Relaxed structures: Ta5As4

One point defect at a time was put into Ta5As4: As vacancy; Ta vacancy (13-fold site); Ta vacancy (12-fold site). The perfect cell has 27 atoms. Its lattice was held, and the atoms relaxed.

Ta5As4 (I4/m), relaxed in PBEsol:
{"group": "I4/m", "cell": {"a": 9.787, "c": 3.39}, "sites": [["As", "8h", 0.0518, 0.2864, 0], ["Ta", "2a", 0, 0, 0], ["Ta", "8h", 0.1318, 0.8057, 0.5]]}

A neutral As vacancy in Ta5As4 (I4/m), 27-atom cell, relaxed in PBEsol:
26
Lattice="4.8934 4.8934 5.0857 -4.8934 4.8934 5.0857 4.8934 -4.8934 5.0857" pbc="T T T"
As 2.815 -0.495 3.402
As 0.501 2.804 3.459
Ta -1.321 1.868 5.046
Ta 1.884 1.305 5.108
As 4.395 2.085 5.082
As -2.078 4.399 5.075
Ta 4.893 4.881 5.105
Ta 3.633 -2.964 6.781
As 2.778 -0.499 6.781
Ta -0.006 0.037 6.781
Ta 6.221 2.985 6.781
Ta 3.017 3.579 6.781
Ta -3.004 6.208 6.781
As 2.092 5.39 8.438
Ta 7.892 -1.284 8.472
Ta 1.884 1.305 8.454
Ta -1.321 1.868 8.516
As 4.395 2.085 8.48
Ta 4.893 4.881 8.457
Ta 1.292 7.879 8.474
As 0.501 2.804 10.103
As 6.985 0.497 10.21
Ta 6.186 2.985 10.173
Ta 2.999 3.609 10.176
As 4.382 2.099 11.867
As 2.093 5.395 11.867

A neutral Ta vacancy (13-fold site) in Ta5As4 (I4/m), 27-atom cell, relaxed in PBEsol:
26
Lattice="4.8934 4.8934 5.0857 -4.8934 4.8934 5.0857 4.8934 -4.8934 5.0857" pbc="T T T"
As 2.798 -0.504 3.388
As 0.515 2.808 3.411
Ta 1.903 1.252 5.076
Ta -1.295 1.918 5.103
As 4.32 2.195 5.138
As -2.096 4.389 5.088
Ta 4.87 4.891 5.098
Ta 3.618 -2.972 6.781
As 2.792 -0.519 6.781
As 0.562 2.756 6.781
Ta 6.187 3.004 6.781
Ta -3.025 6.183 6.781
Ta 7.89 -1.285 8.435
As 4.32 2.195 8.424
As 2.187 5.377 8.442
Ta 1.903 1.252 8.486
Ta -1.295 1.918 8.458
Ta 4.87 4.891 8.464
Ta 1.286 7.859 8.484
As 7.081 0.484 10.205
As 0.515 2.808 10.151
Ta 6.179 2.965 10.164
Ta 2.997 3.608 10.213
As 4.38 2.05 11.867
Ta 4.885 4.871 11.867
As 2.063 5.403 11.867

A neutral Ta vacancy (12-fold site) in Ta5As4 (I4/m), 27-atom cell, relaxed in PBEsol:
{"group": "I4/m", "cell": {"a": 9.787, "c": 10.171}, "sites": [["As", "8h", 0.054, 0.7159, 0], ["As", "16i", 0.056, 0.7139, 0.3336], ["Ta", "4e", 0, 0, 0.3358], ["Ta", "8h", 0.129, 0.1967, 0.5], ["Ta", "16i", 0.1269, 0.1913, 0.1649]]}
